Relaxed structures from a DFT study of Br on Si's site in RuSi (P213)

They can include metastable forms and reference structures, such as a clean host or a free molecule. Learned potentials proposed many of the starting structures, and made any amorphous part.

A periodic cell (BrRu36Si35, charge +3), relaxed in r2SCAN:
72
Lattice="0 -4.7051 -9.4102 -9.4102 0 4.7051 -4.7051 9.4102 0" pbc="T T T"
Ru -5.286 2.902 -7.619
Si -2.8 -2.759 -7.469
Si -5.118 -4.315 -6.651
Si -5.12 0.415 -6.66
Si -5.181 5.065 -6.624
Ru -7.599 -0.556 -6.498
Ru -2.927 -0.555 -6.49
Ru -7.632 4.152 -6.48
Ru -6.484 -2.926 -5.323
Ru -1.815 -2.907 -5.255
Ru -11.18 1.77 -5.262
Ru -6.494 1.819 -5.277
Si -9.055 -1.923 -5.175
Si -4.298 -1.934 -5.136
Si -8.982 2.746 -5.107
Si -4.3 2.77 -5.124
Si -11.361 -0.419 -4.304
Si -1.947 -0.412 -4.29
Si -6.569 -0.338 -4.348
Si -11.328 4.226 -4.34
Si -6.659 4.305 -4.277
Ru -8.858 -4.163 -4.16
Ru -4.128 5.302 -4.178
Ru -8.816 0.524 -4.12
Ru -4.137 0.576 -4.149
Ru -8.879 5.278 -4.113
Ru -10.036 -1.799 -2.916
Ru -5.255 -1.752 -2.906
Ru -9.966 2.886 -2.908
Ru -5.262 2.921 -2.921
Ru -5.284 7.62 -2.889
Br -7.45 -2.74 -2.755
Si -12.176 1.919 -2.767
Si -7.462 1.945 -2.782
Si -2.763 1.954 -2.784
Si -7.476 6.636 -2.766
Si -9.841 0.397 -1.931
Si -5.085 0.47 -1.939
Si -9.754 5.047 -1.874
Si -5.111 5.125 -1.948
Ru -2.927 -0.557 -1.806
Ru -12.317 4.092 -1.778
Ru -7.588 4.128 -1.788
Ru -2.908 4.156 -1.806
Ru -7.594 -0.55 -1.744
Ru -11.192 1.776 -0.557
Ru -6.507 1.773 -0.569
Ru -1.812 1.789 -0.581
Ru -11.16 6.501 -0.554
Ru -6.506 6.494 -0.565
Si -8.994 2.763 -0.409
Si -4.294 2.771 -0.422
Si -8.944 7.477 -0.38
Si -4.304 7.472 -0.41
Si -9.064 -1.867 -0.347
Si -11.34 4.276 0.42
Si -6.634 4.296 0.413
Si -6.637 8.998 0.399
Si -6.632 -0.386 0.474
Ru -8.848 0.564 0.572
Ru -4.143 0.557 0.56
Ru -8.838 5.256 0.562
Ru -4.138 5.271 0.552
Ru -9.966 2.907 1.791
Ru -5.271 2.912 1.77
Ru -9.969 7.583 1.785
Si -7.473 1.951 1.923
Si -7.48 6.653 1.933
Si -12.182 6.631 1.954
Si -9.828 0.403 2.783
Si -9.812 5.105 2.771
Ru -12.309 8.832 2.904

A periodic cell (BrRu36Si35, charge +1), relaxed in r2SCAN:
72
Lattice="0 -4.7051 -9.4102 -9.4102 0 4.7051 -4.7051 9.4102 0" pbc="T T T"
Ru -5.307 2.881 -7.609
Si -2.81 -2.74 -7.475
Si -5.121 -4.31 -6.651
Si -5.124 0.421 -6.665
Si -5.178 5.081 -6.666
Ru -7.606 -0.566 -6.49
Ru -2.926 -0.531 -6.483
Ru -7.631 4.153 -6.474
Ru -6.489 -2.934 -5.322
Ru -1.816 -2.907 -5.271
Ru -11.17 1.771 -5.262
Ru -6.502 1.81 -5.267
Si -9.043 -1.96 -5.158
Si -4.3 -1.931 -5.131
Si -8.984 2.753 -5.097
Si -4.309 2.774 -5.124
Ru -8.95 -4.258 -4.255
Si -11.359 -0.419 -4.308
Si -6.582 -0.354 -4.339
Si -1.949 -0.403 -4.286
Si -11.363 4.241 -4.333
Si -6.652 4.315 -4.283
Ru -4.124 5.297 -4.174
Ru -8.824 0.532 -4.108
Ru -4.146 0.582 -4.143
Ru -8.872 5.28 -4.118
Ru -10.044 -1.802 -2.921
Ru -5.251 -1.745 -2.892
Ru -9.978 2.893 -2.904
Ru -5.269 2.923 -2.921
Ru -5.289 7.615 -2.901
Si -12.179 1.915 -2.76
Si -7.466 1.94 -2.767
Si -2.765 1.965 -2.793
Si -7.481 6.644 -2.769
Br -7.424 -2.723 -2.706
Si -5.107 5.128 -1.951
Si -9.841 0.393 -1.923
Si -5.08 0.463 -1.921
Si -9.759 5.053 -1.88
Ru -2.91 -0.554 -1.803
Ru -12.334 4.096 -1.793
Ru -7.59 4.131 -1.789
Ru -2.904 4.172 -1.813
Ru -7.578 -0.544 -1.721
Ru -6.494 1.795 -0.559
Ru -1.839 1.809 -0.601
Ru -6.504 6.49 -0.572
Ru -11.19 1.789 -0.545
Ru -11.138 6.506 -0.532
Si -9.061 -1.877 -0.357
Si -8.989 2.762 -0.404
Si -4.281 2.774 -0.424
Si -8.93 7.471 -0.379
Si -4.316 7.484 -0.417
Si -11.342 4.277 0.414
Si -6.624 4.294 0.413
Si -6.624 9.007 0.387
Si -6.617 -0.378 0.477
Ru -4.136 5.283 0.54
Ru -8.847 0.563 0.577
Ru -4.14 0.552 0.562
Ru -8.827 5.243 0.565
Ru -9.964 2.909 1.792
Ru -5.254 2.912 1.769
Ru -9.939 7.581 1.793
Si -7.461 1.948 1.921
Si -12.157 6.622 1.941
Si -7.493 6.651 1.943
Si -9.829 0.385 2.793
Si -9.807 5.101 2.778
Ru -12.295 8.809 2.878

A periodic cell (BrRu36Si35, charge -1), relaxed in r2SCAN:
72
Lattice="0 -4.7051 -9.4102 -9.4102 0 4.7051 -4.7051 9.4102 0" pbc="T T T"
Ru -5.297 2.882 -7.613
Si -2.799 -2.744 -7.474
Si -5.118 0.424 -6.662
Si -5.149 5.093 -6.667
Si -5.11 -4.311 -6.649
Ru -7.582 -0.565 -6.488
Ru -2.924 -0.531 -6.483
Ru -7.617 4.159 -6.489
Ru -6.487 -2.943 -5.325
Ru -1.814 -2.898 -5.268
Ru -11.168 1.777 -5.264
Ru -6.489 1.813 -5.263
Si -9.032 -1.958 -5.156
Si -4.286 -1.946 -5.125
Si -8.976 2.769 -5.099
Si -4.3 2.786 -5.133
Ru -8.938 -4.253 -4.267
Si -11.35 -0.411 -4.315
Si -1.939 -0.399 -4.289
Si -6.57 -0.342 -4.322
Si -11.36 4.241 -4.328
Si -6.638 4.315 -4.291
Ru -4.146 5.313 -4.179
Ru -8.823 0.543 -4.144
Ru -4.127 0.597 -4.146
Ru -8.857 5.248 -4.116
Ru -10.042 -1.795 -2.928
Ru -5.2 -1.725 -2.894
Ru -9.965 2.883 -2.904
Ru -5.269 2.913 -2.926
Ru -5.289 7.621 -2.903
Si -12.178 1.924 -2.76
Si -7.462 1.924 -2.763
Si -2.761 1.979 -2.79
Si -7.494 6.657 -2.775
Br -7.377 -2.685 -2.695
Si -5.11 5.124 -1.964
Si -9.84 0.406 -1.948
Si -5.07 0.478 -1.924
Si -9.757 5.044 -1.874
Ru -2.892 -0.536 -1.795
Ru -12.313 4.1 -1.794
Ru -7.589 4.119 -1.788
Ru -2.907 4.188 -1.818
Ru -7.608 -0.498 -1.738
Ru -11.177 1.781 -0.552
Ru -1.838 1.817 -0.596
Ru -6.497 6.484 -0.588
Ru -6.483 1.798 -0.543
Ru -11.113 6.493 -0.505
Si -9.052 -1.86 -0.358
Si -8.983 2.766 -0.391
Si -4.266 2.777 -0.422
Si -8.916 7.468 -0.385
Si -4.316 7.49 -0.419
Si -11.348 4.288 0.417
Si -6.607 4.288 0.405
Si -6.614 9.014 0.396
Si -6.624 -0.394 0.466
Ru -4.128 5.281 0.543
Ru -8.841 0.567 0.6
Ru -4.135 0.554 0.56
Ru -8.799 5.24 0.568
Ru -9.965 2.929 1.795
Ru -5.239 2.911 1.777
Ru -9.922 7.592 1.794
Si -7.448 1.947 1.923
Si -12.138 6.614 1.929
Si -7.478 6.65 1.945
Si -9.823 0.387 2.805
Si -9.781 5.112 2.787
Ru -12.291 8.803 2.874

A periodic cell (BrRu36Si35, atomic moments summing to 1 μB), relaxed in r2SCAN:
72
Lattice="0 -4.7051 -9.4102 -9.4102 0 4.7051 -4.7051 9.4102 0" pbc="T T T"
Ru -5.3 2.882 -7.611
Si -2.803 -2.742 -7.476
Si -5.119 0.421 -6.664
Si -5.161 5.086 -6.665
Si -5.114 -4.312 -6.65
Ru -7.593 -0.565 -6.49
Ru -2.922 -0.531 -6.484
Ru -7.622 4.155 -6.482
Ru -6.487 -2.938 -5.325
Ru -1.815 -2.905 -5.271
Ru -11.167 1.774 -5.264
Ru -6.494 1.81 -5.266
Si -9.035 -1.96 -5.156
Si -4.29 -1.941 -5.131
Si -8.978 2.76 -5.1
Si -4.303 2.78 -5.129
Ru -8.942 -4.256 -4.259
Si -11.353 -0.416 -4.312
Si -1.943 -0.401 -4.288
Si -6.575 -0.35 -4.332
Si -11.358 4.241 -4.331
Si -6.644 4.313 -4.287
Ru -4.137 5.304 -4.174
Ru -8.82 0.537 -4.128
Ru -4.136 0.589 -4.146
Ru -8.863 5.261 -4.119
Ru -10.04 -1.8 -2.924
Ru -5.221 -1.737 -2.9
Ru -9.968 2.886 -2.905
Ru -5.268 2.915 -2.924
Ru -5.288 7.618 -2.903
Si -12.175 1.919 -2.761
Si -7.463 1.931 -2.766
Si -2.761 1.97 -2.792
Si -7.486 6.65 -2.774
Br -7.395 -2.704 -2.697
Si -5.108 5.124 -1.958
Si -9.837 0.4 -1.936
Si -5.075 0.468 -1.924
Si -9.756 5.048 -1.878
Ru -2.899 -0.546 -1.799
Ru -12.321 4.095 -1.795
Ru -7.587 4.124 -1.79
Ru -2.904 4.178 -1.816
Ru -7.592 -0.521 -1.727
Ru -6.487 1.796 -0.551
Ru -1.836 1.814 -0.598
Ru -6.499 6.487 -0.581
Ru -11.182 1.785 -0.548
Ru -11.121 6.495 -0.515
Si -9.056 -1.87 -0.359
Si -8.984 2.764 -0.399
Si -4.273 2.775 -0.424
Si -8.922 7.468 -0.384
Si -4.314 7.486 -0.418
Si -11.346 4.281 0.415
Si -6.613 4.291 0.407
Si -6.618 9.011 0.391
Si -6.62 -0.387 0.471
Ru -4.13 5.281 0.541
Ru -8.844 0.565 0.588
Ru -4.136 0.553 0.562
Ru -8.81 5.24 0.566
Ru -9.963 2.918 1.793
Ru -5.245 2.911 1.772
Ru -9.929 7.586 1.792
Si -7.453 1.948 1.921
Si -12.146 6.618 1.934
Si -7.484 6.649 1.943
Si -9.825 0.385 2.799
Si -9.794 5.106 2.781
Ru -12.293 8.805 2.877

A periodic cell (BrRu80Si79, charge +3), relaxed in r2SCAN:
160
Lattice="4.7051 9.4102 9.4102 9.4102 -4.7051 9.4102 4.7051 9.4102 -9.4102" pbc="T T T"
Ru 6.494 8.791 -6.48
Si 5.11 7.457 -5.123
Si 7.481 8.976 -4.288
Ru 5.289 10.011 -4.168
Si 7.472 13.735 -4.224
Ru 5.273 5.271 -4.145
Ru 4.148 7.644 -2.935
Ru 8.854 7.616 -2.919
Ru 8.848 12.305 -2.923
Si 6.649 6.644 -2.775
Si 6.635 11.348 -2.748
Si 4.296 5.132 -1.959
Si 8.996 5.116 -1.937
Si 9.004 9.808 -1.924
Si 9.001 14.52 -1.928
Ru 6.492 4.147 -1.789
Ru 11.206 8.84 -1.789
Ru 6.497 8.856 -1.806
Ru 2.926 1.785 -0.614
Ru 7.621 6.5 -0.572
Ru 12.313 6.488 -0.575
Ru 7.625 11.194 -0.566
Si 5.118 2.773 -0.437
Si 5.128 7.488 -0.424
Si 9.824 7.47 -0.415
Si 9.826 12.17 -0.409
Si 7.484 4.3 0.403
Si 12.171 4.283 0.408
Si 2.841 4.37 0.354
Si 7.473 8.995 0.409
Si 12.166 8.997 0.411
Si 7.466 13.695 0.419
Ru 0.552 0.542 0.556
Ru 5.277 5.279 0.552
Ru 9.972 5.265 0.563
Ru 5.271 9.966 0.561
Ru 9.975 9.97 0.565
Ru 9.972 14.67 0.566
Ru 8.843 2.92 1.787
Ru 4.157 2.962 1.804
Ru 4.143 7.616 1.792
Ru 8.844 7.62 1.786
Ru 13.498 7.63 1.791
Ru 8.844 12.32 1.787
Ru 8.835 17.015 1.787
Si 6.661 1.931 1.939
Si 11.322 6.649 1.944
Si 6.651 6.654 1.931
Si 6.644 11.344 1.937
Si 11.347 11.343 1.94
Si 11.353 16.024 1.943
Br 1.96 1.956 1.954
Si 4.365 0.345 2.845
Si 8.992 5.119 2.766
Si 13.639 5.061 2.787
Si 4.328 5.18 2.77
Si 8.989 9.822 2.767
Si 13.68 9.822 2.776
Si 8.995 14.518 2.767
Ru 6.483 4.144 2.901
Ru 11.194 4.142 2.916
Ru 6.491 8.842 2.918
Ru 11.183 8.851 2.928
Ru 11.202 13.542 2.911
Ru 7.618 1.793 4.142
Ru 12.32 1.789 4.135
Ru 7.615 6.489 4.138
Ru 12.313 6.504 4.148
Ru 7.616 11.196 4.139
Ru 12.322 11.197 4.149
Ru 12.34 15.886 4.143
Ru 2.962 1.802 4.154
Si 5.183 2.767 4.329
Si 9.823 2.764 4.29
Si 5.118 7.471 4.296
Si 9.813 7.469 4.294
Si 9.82 12.172 4.285
Si 14.515 12.184 4.3
Si 14.461 7.546 4.367
Si 7.487 -0.418 5.126
Si 7.477 4.292 5.12
Si 12.163 4.297 5.119
Si 7.471 8.993 5.116
Si 12.153 9.002 5.136
Si 7.471 13.704 5.111
Si 12.174 13.694 5.12
Ru 5.28 0.551 5.279
Ru 9.973 0.559 5.267
Ru 5.264 5.256 5.271
Ru 9.965 5.264 5.271
Ru 5.269 9.963 5.274
Ru 9.967 9.973 5.279
Ru 14.665 9.977 5.285
Ru 14.682 14.667 5.276
Ru 8.855 -1.796 6.494
Ru 8.847 2.91 6.492
Ru 4.136 7.609 6.493
Ru 8.839 7.611 6.494
Ru 13.528 7.63 6.529
Ru 8.851 12.335 6.481
Ru 13.542 12.321 6.503
Si 6.646 -2.773 6.637
Si 11.351 1.95 6.621
Si 6.643 6.627 6.643
Si 6.651 11.349 6.619
Si 11.341 11.351 6.646
Si 6.659 1.926 6.656
Si 11.325 6.643 6.657
Si 16.046 11.351 6.656
Si 9.006 0.411 7.467
Si 8.994 5.108 7.473
Si 13.701 5.131 7.464
Si 8.992 9.811 7.463
Si 13.691 9.83 7.493
Ru 11.21 -0.563 7.616
Ru 6.494 4.127 7.625
Ru 11.196 4.143 7.616
Ru 6.491 8.824 7.61
Ru 11.18 8.849 7.648
Ru 15.904 8.844 7.623
Ru 15.899 13.542 7.625
Ru 12.335 1.822 8.824
Ru 7.621 6.48 8.85
Ru 17.028 11.189 8.846
Si 9.765 -1.923 8.937
Ru 7.641 1.776 8.853
Ru 12.32 6.489 8.853
Ru 12.307 11.2 8.858
Si 9.836 2.757 8.998
Si 5.109 7.459 8.992
Si 9.822 7.454 9.003
Si 14.525 7.469 9.005
Si 14.52 12.173 8.997
Si 7.473 4.276 9.827
Si 12.179 4.293 9.821
Si 7.489 8.929 9.767
Si 12.166 8.995 9.841
Ru 10.009 0.532 9.994
Ru 9.975 5.254 9.977
Ru 9.944 9.989 10.016
Ru 14.67 9.969 9.974
Ru 8.853 2.897 11.201
Ru 8.85 7.608 11.209
Ru 13.555 7.614 11.199
Si 11.349 1.952 11.34
Si 11.358 6.622 11.349
Si 16.044 11.344 11.346
Si 8.999 5.1 12.176
Si 13.705 5.114 12.177
Si 13.708 9.818 12.181
Ru 11.2 4.13 12.334
Ru 11.23 8.826 12.337
Ru 15.904 8.842 12.325
Ru 11.214 -0.554 12.376
Ru 12.309 1.775 13.555
Ru 12.331 6.482 13.554
Si 9.839 7.448 13.706
Si 14.531 7.463 13.696
Si 12.178 4.284 14.534
Si 13.695 5.101 16.881

A periodic cell (BrRu80Si79, atomic moments summing to 1.1 μB), relaxed in r2SCAN:
160
Lattice="4.7051 9.4102 9.4102 9.4102 -4.7051 9.4102 4.7051 9.4102 -9.4102" pbc="T T T"
Ru 6.471 8.782 -6.498
Si 5.103 7.455 -5.129
Si 7.46 8.98 -4.298
Ru 5.263 9.997 -4.154
Si 7.478 13.737 -4.228
Ru 5.265 5.268 -4.148
Ru 4.141 7.624 -2.934
Ru 8.849 7.622 -2.929
Ru 8.861 12.311 -2.908
Si 6.644 6.642 -2.78
Si 6.646 11.339 -2.77
Si 4.29 5.122 -1.957
Si 8.993 5.114 -1.944
Si 9 9.812 -1.934
Si 9.004 14.524 -1.933
Ru 6.487 4.142 -1.79
Ru 11.2 8.85 -1.798
Ru 6.494 8.851 -1.806
Ru 2.916 1.764 -0.623
Ru 7.625 6.501 -0.579
Ru 12.284 6.499 -0.599
Ru 7.621 11.191 -0.568
Si 5.115 2.756 -0.435
Si 5.123 7.486 -0.427
Si 9.825 7.468 -0.423
Si 9.825 12.17 -0.416
Ru 0.447 0.44 0.449
Si 7.481 4.299 0.4
Si 12.182 4.281 0.394
Si 2.827 4.357 0.361
Si 7.471 8.993 0.403
Si 12.168 8.99 0.4
Si 7.466 13.691 0.413
Ru 5.28 5.293 0.554
Ru 9.969 5.26 0.561
Ru 5.267 9.965 0.558
Ru 9.975 9.969 0.558
Ru 9.973 14.666 0.559
Ru 8.845 2.914 1.781
Ru 4.189 2.98 1.791
Ru 4.136 7.621 1.786
Ru 8.845 7.621 1.78
Ru 13.495 7.616 1.772
Ru 8.843 12.32 1.785
Ru 8.811 16.982 1.797
Si 6.646 1.94 1.931
Si 11.323 6.648 1.932
Si 6.653 6.655 1.928
Si 6.642 11.341 1.932
Si 11.347 11.34 1.936
Si 11.346 16.023 1.943
Br 2.015 2.004 2.008
Si 13.66 5.078 2.733
Si 4.353 0.351 2.826
Si 8.995 5.114 2.764
Si 4.33 5.177 2.772
Si 8.99 9.821 2.762
Si 13.684 9.816 2.763
Si 8.993 14.52 2.765
Ru 11.194 4.134 2.912
Ru 6.51 4.154 2.904
Ru 6.492 8.844 2.913
Ru 11.18 8.855 2.92
Ru 11.197 13.539 2.909
Ru 7.621 1.789 4.132
Ru 12.311 1.777 4.146
Ru 7.621 6.497 4.135
Ru 12.314 6.5 4.132
Ru 7.616 11.192 4.135
Ru 12.322 11.194 4.142
Ru 12.332 15.878 4.149
Ru 2.985 1.801 4.181
Si 5.184 2.773 4.322
Si 9.826 2.757 4.287
Si 5.12 7.474 4.293
Si 9.823 7.464 4.287
Si 9.821 12.169 4.282
Si 14.516 12.18 4.295
Si 14.466 7.53 4.352
Si 7.486 -0.418 5.123
Si 7.485 4.295 5.117
Si 12.18 4.297 5.107
Si 7.472 8.989 5.117
Si 12.158 8.996 5.127
Si 7.466 13.696 5.116
Si 12.168 13.691 5.12
Ru 5.289 0.555 5.276
Ru 9.965 0.551 5.269
Ru 5.268 5.257 5.264
Ru 9.973 5.254 5.262
Ru 5.264 9.963 5.266
Ru 9.968 9.968 5.275
Ru 14.664 9.977 5.29
Ru 14.681 14.667 5.271
Ru 8.848 -1.799 6.489
Ru 8.849 2.908 6.489
Ru 4.134 7.609 6.487
Ru 8.857 7.606 6.486
Ru 13.532 7.627 6.518
Ru 8.854 12.329 6.473
Ru 13.538 12.321 6.496
Si 6.64 -2.768 6.626
Si 6.66 1.93 6.649
Si 11.347 1.939 6.627
Si 6.653 6.622 6.636
Si 11.331 6.638 6.647
Si 6.652 11.339 6.619
Si 11.339 11.347 6.644
Si 16.047 11.348 6.651
Si 9.007 0.397 7.478
Si 8.997 5.111 7.467
Si 13.697 5.12 7.459
Si 8.989 9.804 7.461
Si 13.691 9.825 7.487
Ru 11.208 -0.574 7.617
Ru 6.499 4.133 7.621
Ru 11.195 4.139 7.613
Ru 6.505 8.805 7.578
Ru 11.184 8.843 7.632
Ru 15.902 8.833 7.619
Ru 15.891 13.536 7.619
Ru 7.633 1.778 8.846
Ru 12.332 1.813 8.828
Ru 7.624 6.481 8.844
Ru 12.318 6.485 8.847
Ru 17.023 11.18 8.84
Ru 12.31 11.197 8.853
Si 9.787 -1.977 8.954
Si 9.831 2.755 8.995
Si 5.098 7.471 8.989
Si 9.814 7.468 9.004
Si 14.523 7.462 8.995
Si 14.52 12.168 8.991
Si 7.473 4.279 9.822
Si 12.171 4.289 9.818
Si 7.438 8.95 9.786
Si 12.164 8.993 9.83
Ru 9.997 0.543 9.98
Ru 9.969 5.255 9.973
Ru 9.957 9.971 10.004
Ru 14.668 9.963 9.97
Ru 8.848 2.901 11.197
Ru 8.84 7.608 11.204
Ru 13.55 7.612 11.193
Si 11.345 1.937 11.348
Si 11.349 6.625 11.344
Si 16.036 11.335 11.35
Si 8.993 5.106 12.173
Si 13.702 5.112 12.173
Si 13.702 9.815 12.175
Ru 11.194 4.133 12.326
Ru 11.224 8.826 12.333
Ru 15.899 8.837 12.322
Ru 11.21 -0.528 12.394
Ru 12.327 6.481 13.546
Ru 12.315 1.796 13.558
Si 9.827 7.451 13.697
Si 14.526 7.462 13.695
Si 12.174 4.283 14.53
Si 13.697 5.09 16.891

A periodic cell (BrRu80Si79, charge +1), relaxed in r2SCAN:
160
Lattice="4.7051 9.4102 9.4102 9.4102 -4.7051 9.4102 4.7051 9.4102 -9.4102" pbc="T T T"
Ru 6.472 8.785 -6.495
Si 5.1 7.452 -5.129
Si 7.47 8.979 -4.3
Ru 5.283 9.999 -4.162
Si 7.483 13.74 -4.22
Ru 5.263 5.268 -4.148
Ru 4.142 7.637 -2.933
Ru 8.849 7.618 -2.923
Ru 8.86 12.309 -2.902
Si 6.646 6.641 -2.777
Si 6.646 11.34 -2.759
Si 4.29 5.121 -1.957
Si 8.991 5.111 -1.941
Si 8.998 9.812 -1.934
Si 9.004 14.52 -1.929
Ru 6.488 4.143 -1.789
Ru 6.495 8.848 -1.804
Ru 11.197 8.848 -1.799
Ru 2.912 1.763 -0.617
Ru 7.619 6.496 -0.574
Ru 12.278 6.498 -0.601
Ru 7.62 11.188 -0.562
Si 5.108 2.763 -0.428
Si 5.123 7.482 -0.421
Si 9.823 7.464 -0.42
Si 9.823 12.168 -0.411
Ru 0.44 0.434 0.442
Si 7.48 4.294 0.403
Si 12.178 4.277 0.392
Si 2.829 4.355 0.358
Si 7.468 8.99 0.406
Si 12.161 8.985 0.402
Si 7.463 13.688 0.415
Ru 5.275 5.28 0.554
Ru 9.965 5.257 0.562
Ru 5.265 9.966 0.558
Ru 9.973 9.97 0.556
Ru 9.972 14.664 0.556
Ru 8.842 2.908 1.784
Ru 4.168 2.979 1.818
Ru 4.136 7.615 1.789
Ru 8.842 7.617 1.782
Ru 13.496 7.614 1.771
Ru 8.841 12.316 1.789
Ru 8.806 16.976 1.802
Si 6.648 1.938 1.937
Si 6.65 6.65 1.933
Si 11.319 6.649 1.931
Si 6.64 11.339 1.937
Si 11.346 11.337 1.941
Si 11.34 16.019 1.946
Br 1.997 1.994 1.999
Si 13.65 5.071 2.73
Si 4.354 0.352 2.83
Si 8.994 5.11 2.763
Si 4.335 5.182 2.781
Si 8.988 9.819 2.76
Si 13.684 9.811 2.77
Si 8.989 14.518 2.764
Ru 11.191 4.133 2.912
Ru 6.507 4.151 2.905
Ru 6.491 8.84 2.913
Ru 11.179 8.853 2.922
Ru 11.195 13.539 2.912
Ru 7.62 1.786 4.137
Ru 7.622 6.488 4.138
Ru 12.317 6.495 4.13
Ru 7.616 11.189 4.139
Ru 12.321 11.191 4.147
Ru 12.331 15.88 4.15
Ru 2.981 1.814 4.168
Ru 12.31 1.773 4.151
Si 5.186 2.778 4.334
Si 9.825 2.755 4.291
Si 5.119 7.474 4.298
Si 9.823 7.461 4.288
Si 9.819 12.165 4.285
Si 14.515 12.179 4.298
Si 14.466 7.532 4.358
Si 7.481 -0.421 5.124
Si 7.485 4.289 5.119
Si 12.176 4.295 5.106
Si 7.469 8.985 5.118
Si 12.155 8.993 5.128
Si 7.462 13.691 5.118
Si 12.166 13.689 5.119
Ru 5.279 0.555 5.269
Ru 9.964 0.55 5.27
Ru 5.268 5.258 5.266
Ru 9.972 5.254 5.261
Ru 5.26 9.963 5.265
Ru 9.965 9.965 5.274
Ru 14.665 9.975 5.282
Ru 14.676 14.665 5.269
Ru 8.846 -1.803 6.49
Ru 8.849 2.904 6.493
Ru 4.132 7.604 6.489
Ru 8.855 7.6 6.488
Ru 13.526 7.622 6.522
Ru 8.854 12.327 6.477
Ru 13.536 12.317 6.499
Si 6.637 -2.768 6.625
Si 11.347 1.942 6.625
Si 6.654 6.614 6.637
Si 6.652 11.334 6.617
Si 11.335 11.347 6.646
Si 6.659 1.922 6.653
Si 11.326 6.637 6.652
Si 16.044 11.345 6.655
Si 9.005 0.394 7.477
Si 8.996 5.108 7.468
Si 13.703 5.125 7.461
Si 8.985 9.801 7.46
Si 13.69 9.823 7.487
Ru 11.205 -0.58 7.618
Ru 6.498 4.124 7.622
Ru 11.196 4.138 7.616
Ru 6.506 8.798 7.577
Ru 11.18 8.843 7.644
Ru 15.898 8.831 7.62
Ru 15.889 13.536 7.619
Ru 12.333 1.812 8.827
Ru 7.619 6.477 8.846
Ru 17.021 11.176 8.844
Si 9.78 -1.98 8.948
Ru 7.639 1.772 8.853
Ru 12.317 6.485 8.85
Ru 12.307 11.195 8.853
Si 9.834 2.754 9.002
Si 5.092 7.467 8.991
Si 9.809 7.464 9.008
Si 14.521 7.462 9
Si 14.518 12.164 8.994
Si 7.471 4.277 9.825
Si 12.171 4.289 9.822
Si 7.434 8.94 9.783
Si 12.162 8.995 9.837
Ru 9.999 0.54 9.992
Ru 9.967 5.257 9.973
Ru 9.95 9.987 10.001
Ru 14.667 9.961 9.97
Ru 8.847 2.898 11.201
Ru 8.834 7.61 11.206
Ru 13.548 7.608 11.197
Si 11.35 6.622 11.347
Si 11.345 1.941 11.353
Si 16.03 11.332 11.355
Si 8.99 5.104 12.174
Si 13.701 5.109 12.174
Si 13.701 9.812 12.177
Ru 11.19 4.134 12.327
Ru 11.222 8.824 12.331
Ru 15.897 8.835 12.325
Ru 11.226 -0.542 12.393
Ru 12.327 6.478 13.548
Ru 12.314 1.794 13.564
Si 9.828 7.449 13.7
Si 14.525 7.459 13.698
Si 12.171 4.28 14.53
Si 13.694 5.084 16.889

A periodic cell (BrRu36Si35, charge +3), relaxed in HSE06:
72
Lattice="0 -4.7051 -9.4102 -9.4102 0 4.7051 -4.7051 9.4102 0" pbc="T T T"
Ru -5.29 2.929 -7.634
Si -2.792 -2.755 -7.465
Si -5.112 -4.315 -6.656
Si -5.117 0.415 -6.668
Si -5.179 5.063 -6.615
Ru -7.614 -0.566 -6.492
Ru -2.935 -0.564 -6.481
Ru -7.643 4.142 -6.471
Ru -6.469 -2.935 -5.331
Ru -1.8 -2.916 -5.265
Ru -11.165 1.765 -5.274
Ru -6.483 1.809 -5.292
Si -9.056 -1.914 -5.174
Si -4.296 -1.943 -5.135
Si -8.982 2.741 -5.106
Si -4.301 2.762 -5.113
Si -6.58 -0.334 -4.356
Si -11.366 -0.41 -4.308
Si -1.953 -0.408 -4.294
Si -11.319 4.228 -4.348
Si -6.663 4.305 -4.28
Ru -4.119 5.305 -4.157
Ru -8.818 -4.124 -4.119
Ru -8.806 0.54 -4.113
Ru -4.136 0.579 -4.137
Ru -8.863 5.288 -4.103
Ru -10.039 -1.777 -2.927
Ru -5.283 -1.753 -2.918
Ru -9.973 2.9 -2.917
Ru -5.274 2.929 -2.929
Ru -5.292 7.633 -2.898
Br -7.451 -2.736 -2.752
Si -12.169 1.924 -2.761
Si -7.459 1.946 -2.775
Si -2.759 1.951 -2.776
Si -7.471 6.639 -2.759
Si -9.839 0.402 -1.937
Si -5.088 0.456 -1.939
Si -9.748 5.047 -1.881
Si -5.109 5.119 -1.946
Ru -2.942 -0.569 -1.799
Ru -12.332 4.083 -1.765
Ru -7.602 4.117 -1.773
Ru -2.92 4.138 -1.791
Ru -7.616 -0.581 -1.743
Ru -11.183 1.768 -0.564
Ru -6.501 1.758 -0.578
Ru -1.787 1.776 -0.583
Ru -11.159 6.488 -0.582
Ru -6.496 6.485 -0.574
Si -8.996 2.752 -0.404
Si -4.299 2.763 -0.419
Si -8.954 7.472 -0.385
Si -4.308 7.469 -0.408
Si -9.062 -1.883 -0.335
Si -11.349 4.277 0.414
Si -6.638 4.298 0.408
Si -6.645 9.001 0.392
Si -6.639 -0.389 0.46
Ru -8.838 0.566 0.582
Ru -4.133 0.567 0.568
Ru -8.833 5.269 0.567
Ru -4.128 5.286 0.564
Ru -9.975 2.92 1.78
Ru -5.275 2.923 1.76
Ru -9.983 7.597 1.767
Si -7.466 1.955 1.924
Si -7.476 6.659 1.932
Si -12.18 6.634 1.96
Si -9.822 0.403 2.775
Si -9.809 5.107 2.761
Ru -12.325 8.825 2.924
